Relaxed structures from a DFT study of Ru on Zn's site in ZnTe (F-43m)

They can include metastable forms and reference structures, such as a clean host or a free molecule. Learned potentials proposed many of the starting structures, and made any amorphous part.

A periodic cell (RuTe27Zn26, net moment 2 μB), relaxed in DD-RSH-CAM:
54
Lattice="9.1221 0 -9.1221 0 9.1221 -9.1221 9.1221 9.1221 0" pbc="T T T"
Te 16.806 16.674 -16.79
Te 10.636 10.649 -16.718
Te 13.687 13.697 -16.719
Zn 6.141 9.115 -15.254
Zn 12.154 9.153 -15.207
Zn 15.2 12.168 -15.201
Te 10.653 7.601 -13.689
Te 7.613 10.635 -13.7
Te 13.681 10.646 -13.684
Te 10.651 13.696 -13.679
Te 16.714 13.698 -13.688
Te 13.682 16.768 -13.682
Zn 9.112 3.069 -12.161
Zn 6.075 6.106 -12.164
Zn 12.169 6.092 -12.16
Zn 9.128 9.124 -12.167
Zn 15.21 9.151 -12.16
Zn 6.066 12.135 -12.172
Zn 12.166 12.168 -12.163
Zn 12.106 18.238 -12.106
Te 16.726 10.653 -10.655
Te 7.59 13.648 -10.654
Te 10.645 4.567 -10.642
Te 7.6 7.61 -10.641
Te 13.699 7.603 -10.648
Te 4.537 10.633 -10.629
Te 10.646 10.637 -10.644
Te 13.676 13.698 -10.645
Te 10.559 16.677 -10.572
Zn 6.091 3.062 -9.136
Zn 12.153 3.059 -9.103
Zn 3.037 6.072 -9.094
Zn 9.123 6.091 -9.121
Zn 6.073 9.125 -9.114
Zn 12.173 9.124 -9.126
Ru 18.237 9.121 -9.126
Zn 9.124 12.16 -9.12
Te 7.6 4.566 -7.599
Te 4.547 7.603 -7.593
Te 10.643 7.608 -7.603
Te 7.598 10.638 -7.599
Te 13.709 10.631 -7.614
Te 10.656 13.646 -7.587
Zn 3.06 3.011 -6.067
Zn 9.135 3.065 -6.083
Zn 0.032 6.063 -6.072
Zn 6.078 6.091 -6.08
Zn 12.17 6.105 -6.076
Zn 9.118 9.124 -6.074
Te 4.561 4.553 -4.56
Te 7.593 7.601 -4.553
Te 10.631 10.635 -4.542
Zn 9.095 6.063 -3.047
Zn 6.085 6.069 -0.021

A periodic cell (RuTe27Zn26, charge -1, net moment 3 μB), relaxed in DD-RSH-CAM:
54
Lattice="9.1221 0 -9.1221 0 9.1221 -9.1221 9.1221 9.1221 0" pbc="T T T"
Zn 12.149 12.154 -18.214
Zn 15.207 15.214 -18.216
Te 10.656 10.652 -16.709
Te 13.678 13.677 -16.723
Te 16.701 16.697 -16.7
Zn 12.154 9.155 -15.211
Zn 9.151 12.155 -15.215
Zn 15.198 12.173 -15.196
Zn 12.166 15.205 -15.2
Zn 18.219 15.214 -15.205
Zn 15.213 18.225 -15.21
Te 10.644 7.598 -13.688
Te 7.598 10.645 -13.688
Te 13.682 10.643 -13.683
Te 10.643 13.677 -13.688
Te 16.723 13.678 -13.678
Te 13.683 16.722 -13.682
Zn 6.08 6.083 -12.163
Zn 12.16 6.091 -12.157
Zn 9.123 9.129 -12.173
Zn 15.212 9.155 -12.153
Zn 6.086 12.167 -12.157
Zn 12.169 12.173 -12.167
Zn 9.149 15.213 -12.158
Zn 12.155 18.225 -12.153
Zn 18.217 12.156 -12.148
Te 16.708 10.653 -10.658
Te 10.665 16.697 -10.665
Te 10.646 4.553 -10.645
Te 7.604 7.602 -10.64
Te 13.689 7.598 -10.644
Te 4.555 10.645 -10.645
Te 10.641 10.642 -10.641
Te 7.598 13.689 -10.645
Te 13.688 13.678 -10.642
Zn 9.123 6.074 -9.12
Zn 6.071 9.129 -9.12
Zn 12.175 9.129 -9.12
Zn 9.123 12.182 -9.12
Zn 15.218 12.155 -9.148
Zn 12.16 15.214 -9.147
Ru 9.12 18.225 -9.123
Te 7.598 4.553 -7.597
Te 4.555 7.598 -7.599
Te 10.64 7.602 -7.603
Te 7.603 10.642 -7.602
Te 13.689 10.645 -7.597
Te 10.646 13.689 -7.598
Zn 3.039 3.045 -6.083
Zn 6.086 6.092 -6.083
Zn 9.123 9.129 -6.068
Te 4.561 4.561 -4.56
Te 7.599 7.598 -4.554
Te 10.646 10.645 -4.555

A periodic cell (RuTe27Zn26, charge -2, net moment 2 μB), relaxed in DD-RSH-CAM:
54
Lattice="9.1221 0 -9.1221 0 9.1221 -9.1221 9.1221 9.1221 0" pbc="T T T"
Zn 12.152 12.121 -18.182
Zn 15.272 15.272 -18.161
Te 16.838 16.841 -16.845
Te 13.693 13.696 -16.738
Te 10.725 10.621 -16.636
Zn 18.157 15.273 -15.275
Zn 15.263 18.16 -15.264
Zn 9.18 12.121 -15.21
Zn 15.191 12.183 -15.19
Zn 12.176 15.195 -15.191
Te 10.632 7.562 -13.688
Te 7.585 10.628 -13.698
Te 13.681 10.637 -13.685
Te 10.63 13.695 -13.673
Te 16.739 13.696 -13.691
Te 13.684 16.742 -13.682
Zn 9.127 9.123 -12.183
Zn 12.176 12.183 -12.173
Zn 15.194 15.196 -12.171
Zn 12.138 6.058 -12.137
Zn 18.171 12.108 -12.145
Zn 6.095 12.158 -12.145
Zn 9.205 15.27 -12.097
Zn 12.101 18.16 -12.102
Te 4.542 10.629 -10.656
Te 16.67 10.579 -10.7
Te 10.631 4.496 -10.64
Te 7.606 7.59 -10.637
Te 13.687 7.566 -10.638
Te 10.643 10.641 -10.641
Te 7.599 13.712 -10.645
Te 13.674 13.697 -10.625
Te 10.519 16.841 -10.53
Zn 15.223 12.108 -9.197
Zn 12.089 15.275 -9.208
Ru 9.147 0.283 -9.098
Zn 9.123 6.042 -9.12
Zn 6.06 9.124 -9.117
Zn 12.187 9.122 -9.124
Zn 9.122 12.201 -9.121
Te 7.603 4.496 -7.612
Te 4.555 7.563 -7.611
Te 10.638 7.59 -7.606
Te 7.602 10.641 -7.601
Te 13.701 10.633 -7.59
Te 10.644 13.712 -7.599
Zn 6.106 6.058 -6.105
Zn 3.062 9.103 -6.058
Zn 9.119 9.122 -6.057
Zn 12.15 12.158 -6.095
Te 4.56 4.546 -4.561
Te 7.606 7.566 -4.556
Te 10.654 10.632 -4.543
Zn 6.062 9.115 -3.06

A periodic cell (RuTe27Zn26, charge -4), relaxed in DD-RSH-CAM:
54
Lattice="9.1221 0 -9.1221 0 9.1221 -9.1221 9.1221 9.1221 0" pbc="T T T"
Zn 12.082 12.07 -18.169
Zn 15.29 15.304 -18.067
Te 16.87 16.933 -16.871
Te 10.578 10.554 -16.773
Te 13.668 13.667 -16.767
Zn 18.083 15.31 -15.298
Zn 15.277 18.162 -15.271
Zn 12.121 9.227 -15.238
Zn 9.241 12.092 -15.227
Zn 15.164 12.201 -15.182
Zn 12.174 15.155 -15.225
Te 10.627 7.591 -13.72
Te 13.691 10.643 -13.677
Te 7.577 10.661 -13.685
Te 10.647 13.693 -13.688
Te 16.737 13.69 -13.695
Te 13.736 16.655 -13.736
Zn 9.131 9.135 -12.199
Zn 12.2 12.201 -12.19
Zn 15.221 15.167 -12.166
Zn 12.181 18.134 -12.202
Zn 12.133 6.125 -12.125
Zn 15.258 9.234 -12.104
Zn 18.138 12.08 -12.14
Zn 6.102 12.199 -12.112
Zn 9.255 15.289 -12.102
Te 10.634 4.503 -10.664
Te 4.532 10.634 -10.673
Te 7.612 7.598 -10.632
Te 13.726 7.595 -10.626
Te 16.825 10.542 -10.576
Te 10.646 10.664 -10.644
Te 13.705 13.689 -10.635
Te 7.605 13.773 -10.632
Te 10.609 16.869 -10.618
Zn 15.266 12.082 -9.251
Zn 12.099 15.287 -9.263
Zn 9.119 6.013 -9.12
Zn 6.041 9.134 -9.119
Zn 12.204 9.135 -9.129
Zn 9.123 12.242 -9.124
Te 7.598 4.493 -7.593
Te 4.527 7.593 -7.61
Te 10.638 7.591 -7.616
Te 7.598 10.661 -7.606
Te 13.702 10.662 -7.59
Te 10.638 13.769 -7.609
Zn 6.112 6.107 -6.111
Zn 9.118 9.129 -6.055
Zn 12.136 12.204 -6.112
Te 4.559 4.586 -4.554
Te 10.671 10.643 -4.56
Te 7.607 7.598 -4.532
Ru 0.09 0.067 -0.055

A periodic cell (RuTe27Zn26, charge -3, net moment 1 μB), relaxed in DD-RSH-CAM:
54
Lattice="9.1221 0 -9.1221 0 9.1221 -9.1221 9.1221 9.1221 0" pbc="T T T"
Zn 12.115 12.109 -18.149
Zn 15.283 15.254 -18.124
Te 16.857 16.845 -16.853
Te 10.661 10.583 -16.688
Te 13.681 13.683 -16.725
Zn 18.131 15.257 -15.276
Zn 15.276 18.144 -15.271
Zn 12.154 9.149 -15.198
Zn 9.2 12.112 -15.238
Zn 15.18 12.18 -15.177
Zn 12.178 15.184 -15.183
Te 10.629 7.559 -13.697
Te 7.59 10.632 -13.7
Te 13.683 10.635 -13.677
Te 10.637 13.682 -13.68
Te 16.72 13.692 -13.679
Te 13.677 16.742 -13.677
Zn 9.129 9.118 -12.19
Zn 15.205 9.139 -12.155
Zn 12.185 12.181 -12.18
Zn 15.185 15.193 -12.17
Zn 12.132 6.076 -12.125
Zn 18.151 12.11 -12.124
Zn 6.092 12.151 -12.141
Zn 9.241 15.253 -12.076
Zn 12.082 18.147 -12.08
Te 16.693 10.582 -10.67
Te 10.629 4.499 -10.633
Te 7.601 7.595 -10.634
Te 13.703 7.558 -10.624
Te 4.532 10.632 -10.643
Te 10.647 10.637 -10.642
Te 7.597 13.703 -10.64
Te 13.673 13.696 -10.632
Te 10.495 16.855 -10.5
Zn 15.235 12.111 -9.212
Zn 12.074 15.266 -9.226
Ru 9.111 0.252 -9.111
Zn 9.119 6.038 -9.117
Zn 6.045 9.119 -9.107
Zn 12.194 9.115 -9.123
Zn 9.123 12.196 -9.115
Te 7.598 4.502 -7.607
Te 4.536 7.563 -7.605
Te 10.637 7.589 -7.599
Te 7.596 10.636 -7.591
Te 13.706 10.632 -7.593
Te 10.647 13.702 -7.59
Zn 6.108 6.079 -6.103
Zn 12.154 12.15 -6.087
Zn 9.113 9.114 -6.041
Te 4.56 4.556 -4.554
Te 7.614 7.557 -4.532
Te 10.646 10.633 -4.534

A periodic cell (RuTe27Zn26), relaxed in DD-RSH-CAM:
54
Lattice="9.1221 0 -9.1221 0 9.1221 -9.1221 9.1221 9.1221 0" pbc="T T T"
Zn 12.177 12.11 -18.165
Te 16.879 16.926 -16.879
Te 13.717 13.737 -16.739
Te 10.801 10.482 -16.559
Zn 9.122 6.178 -15.268
Zn 9.199 12.114 -15.182
Zn 12.175 15.22 -15.192
Te 7.616 10.635 -13.671
Te 13.683 10.72 -13.683
Te 16.741 13.735 -13.713
Te 13.684 16.765 -13.681
Te 10.657 7.553 -13.629
Te 10.63 13.738 -13.646
Zn 6.072 6.097 -12.17
Zn 18.169 12.104 -12.175
Zn 6.092 12.162 -12.15
Zn 9.129 9.116 -12.149
Zn 12.145 12.205 -12.138
Te 16.563 10.461 -10.808
Te 13.626 7.548 -10.658
Te 10.602 4.435 -10.604
Te 7.611 7.581 -10.632
Te 4.572 10.636 -10.626
Te 10.639 10.647 -10.638
Te 7.604 13.7 -10.643
Te 13.654 13.734 -10.62
Te 10.49 16.926 -10.483
Zn 15.196 12.1 -9.197
Ru 9.12 0.388 -9.123
Zn 9.122 6.041 -9.121
Zn 2.975 6.175 -9.118
Zn 15.272 6.177 -9.121
Zn 6.094 9.115 -9.114
Zn 12.15 9.113 -9.129
Zn 9.122 12.182 -9.122
Te 7.64 4.436 -7.64
Te 4.615 7.552 -7.585
Te 10.632 7.579 -7.611
Te 7.605 10.647 -7.605
Te 13.671 10.631 -7.617
Te 10.64 13.696 -7.601
Zn 6.123 0.018 -6.12
Zn 6.123 5.97 -6.125
Zn 9.115 9.114 -6.093
Zn 6.103 12.205 -6.1
Zn 12.154 12.159 -6.09
Zn 3.187 9.006 -5.935
Te 4.56 4.528 -4.561
Te 7.586 7.549 -4.616
Te 10.628 10.631 -4.572
Zn 5.929 8.996 -3.193
Zn 3.002 0.018 -2.997
Zn 2.996 5.97 -2.999
Zn 9.127 6.179 -2.972

A periodic cell (RuTe27Zn26, charge +1, atomic moments summing to 0.8 μB), relaxed in r2SCAN+rVV10:
54
Lattice="9.1221 0 -9.1221 0 9.1221 -9.1221 9.1221 9.1221 0" pbc="T T T"
Te 16.772 16.8 -16.78
Te 10.668 10.558 -16.691
Te 13.695 13.692 -16.725
Zn 9.144 6.111 -15.198
Te 10.639 7.604 -13.665
Te 7.603 10.649 -13.669
Te 13.687 10.669 -13.68
Te 10.644 13.694 -13.67
Te 16.726 13.687 -13.691
Te 13.684 16.714 -13.684
Zn 6.095 6.085 -12.152
Zn 12.152 6.076 -12.154
Zn 12.154 12.166 -12.154
Zn 9.117 9.136 -12.147
Te 16.702 10.539 -10.665
Te 10.627 4.539 -10.627
Te 7.602 7.597 -10.642
Te 13.66 7.6 -10.642
Te 4.569 10.645 -10.639
Te 10.636 10.645 -10.638
Te 7.602 13.69 -10.641
Te 13.676 13.688 -10.64
Te 10.583 16.798 -10.597
Ru 9.12 0.051 -9.124
Zn 6.08 3.037 -9.102
Zn 3.041 6.112 -9.1
Zn 9.123 6.096 -9.121
Zn 15.199 6.109 -9.144
Zn 6.096 9.135 -9.126
Zn 12.148 9.135 -9.117
Zn 9.122 12.173 -9.121
Te 7.618 4.54 -7.616
Te 4.577 7.604 -7.606
Te 10.64 7.598 -7.603
Te 7.607 10.643 -7.608
Te 13.666 10.647 -7.604
Te 10.637 13.693 -7.605
Zn 6.067 0.061 -6.065
Zn 9.113 3.046 -6.068
Zn 3.04 3.081 -6.081
Zn 6.087 6.075 -6.093
Zn 12.153 6.085 -6.093
Zn 9.126 9.134 -6.094
Zn 6.092 12.167 -6.09
Zn 3.096 9.091 -6.024
Te 4.559 4.572 -4.561
Te 7.599 7.596 -4.585
Te 10.641 10.646 -4.577
Zn 3.056 0.057 -3.056
Zn 6.028 9.084 -3.095
Zn 0.017 3.036 -3.043
Zn 6.079 3.077 -3.037
Zn 9.1 6.105 -3.048
Zn 3.047 3.042 -0.008
